Crystal record: BaNi2V2O8 (R-3)

The starting structure is Materials Project mp-18723.

VASP relaxed the atoms and the lattice in PBE+U, with PBE PAW potentials (O, V_pv, Ni_pv, Ba_sv_GW), a 520 eV cutoff, Gaussian smearing of 0.05 eV, U = 3.25 eV on V d, U = 6.2 eV on Ni d and 5×5×5 k-points along the computed cell's own vectors. r2SCAN was run once at that geometry, with no U, from the same starting spins. The spins are collinear and spin–orbit coupling is left out, so no moment has an orbital part. An atom's moment is the part within a sphere round it, so the atoms' moments needn't add up to the cell's. In a test, such moments on V to Ni lay typically 0.2 to 0.4 μB from measured ordered moments. In a test, a search of spin orders like the one below ended with antiparallel spins for three in four known antiferromagnets, and with parallel ones for seven in eight ferromagnets.

Computing times, on virtual CPUs of a shared server
Method | k-points | Work | Runs | Total CPU time
PBE+U (VASP) | 5×5×5 | 1 cell of 13 atoms, relaxed | 15 | 8 h
r2SCAN (VASP) | 5×5×5 | 1 cell of 13 atoms, fixed geometry | 1 | 17 min
A total includes any relaxation, mostly from another method's geometry, and further runs for band edges, spin states, other properties or references, whose cells and meshes can differ.

The PBE+U formation energy is against the pure elements, each relaxed by the same method but with no U on V or Ni. It includes the fitted corrections of Wang et al. (2021) that the Materials Project uses: −0.687 eV for each O, −1.700 eV for each V and −2.541 eV for each Ni. In a test on known compounds, such values lay typically 0.05 eV per atom from measured enthalpies, and over 0.18 in one case of ten. It doesn't show whether the crystal is stable against other compounds.

The crystal is trigonal (R-3). Its 13-atom cell in extended XYZ format, in Å:
13
Lattice="2.5419 4.4027 0 -2.5419 4.4027 0 0 -2.9351 7.6602" pbc="T T T"
O 0 2.935 0.418
O 0 2.935 7.242
O -0.889 4.371 2.632
O 1.688 2.987 2.632
O -0.799 1.447 2.632
O 0.889 1.499 5.028
O -1.688 2.883 5.028
O 0.799 4.423 5.028
V 0 2.935 2.115
V 0 2.935 5.545
Ni 0 5.87 3.766
Ni 0 0 3.894
Ba 0 0 0

Spin moments in μB, in the same order of atoms:
PBE+U: 0.00 0.00 0.00 0.00 0.00 0.00 0.00 0.00 0.00 0.00 1.78 −1.78 0.00
r2SCAN: 0.00 0.00 0.00 0.00 0.00 0.00 0.00 0.00 0.00 0.00 1.64 −1.64 0.00

Net spin moment of the 13-atom cell: PBE+U gives 0.00 μB, r2SCAN gives 0.00 μB
Formation energy: PBE+U gives −2.287 eV/atom
Volume: PBE+U gives 13.19 Å³ per atom

In PBE+U the state given has antiparallel spins that cancel, and a gap at the computed k-points. Its spins started with sizes of 3 μB on Ni. The crystal was first relaxed from a start with parallel spins, and two other patterns of signs were then tried at that geometry. The lower lay 15 meV per atom of Ni below the first state, so it was relaxed in its turn and is the one given. The first had parallel spins, with a net moment of 4.00 μB for this cell. An order that wasn't tried may lie lower. The relaxation kept the symmetry of the atoms and their starting spins. Any distortions of under 0.02 Å were then averaged out.

The measured lattice constant a is 5.029 Å (Crystallography Open Database entry 1532106, 2002; one of 2 reports), while PBE+U gives 5.084 Å. The measured lattice constant c is 22.33 Å (Crystallography Open Database entry 2002114, 1984; one of 2 reports), while PBE+U gives 22.981 Å. The measured ordered moment of Ni is 1.55 μB at 8 K (Rogado et al., 2002; it includes the orbital moment).